Trigonal Zn5S3SeTe from first principles

Zn5S3SeTe was built from Cd5S3SeTe (R3m; itself made from CdS by substitution) by replacing Cd by Zn.

We optimised the atoms and lattice with plane-wave PBEsol in VASP, keeping the symmetry. For comparison we relaxed it with the machine-learned potential PET-OMat-S.

Computing times, on virtual CPUs of a shared server
Method | k-points | One run
PBEsol (VASP) | 8×8×8 | 4.3 min on 2 CPUs
PET-OMat-S | n/a | under 1 s on 1 CPU
One run is the wall time to compute the 10-atom cell from scratch, at fixed geometry with those k-points, plus any analysis of its bands, orbitals and charges, which differs between methods.

Spin-orbit coupling is left out of the properties listed below, though the crystal holds Te. The formation energy's elemental references include the S8 molecule.

data_Zn5S3SeTe
_symmetry_space_group_name_H-M 'R3m'
_symmetry_Int_Tables_number 160
_cell_length_a 3.931
_cell_length_b 3.931
_cell_length_c 48.215
_cell_angle_alpha 90
_cell_angle_beta 90
_cell_angle_gamma 120
loop_
_atom_site_label
_atom_site_fract_x
_atom_site_fract_y
_atom_site_fract_z
S1 0 0 0.9507
S2 0 0 0.5546
S3 0 0 0.3468
Se1 0 0 0.7459
Zn1 0 0 0.999
Zn2 0 0 0.6029
Zn3 0 0 0.2068
Zn4 0 0 0.796
Zn5 0 0 0.3949
Te1 0 0 0.1525

Property | Method and value
Band gap (eV) | PBEsol gives 0.20
Formation energy (eV/atom) | PBEsol gives −0.655, PET-OMat-S gives −0.683
Volume per atom (Å³) | PBEsol gives 21.51, PET-OMat-S gives 22.63
Bulk modulus (GPa) | PET-OMat-S gives 58

The PBEsol gap is so narrow that the bands may be crossed or inverted.

At 0 K, PET-OMat-S finds no imaginary vibration in a supercell of 40 atoms.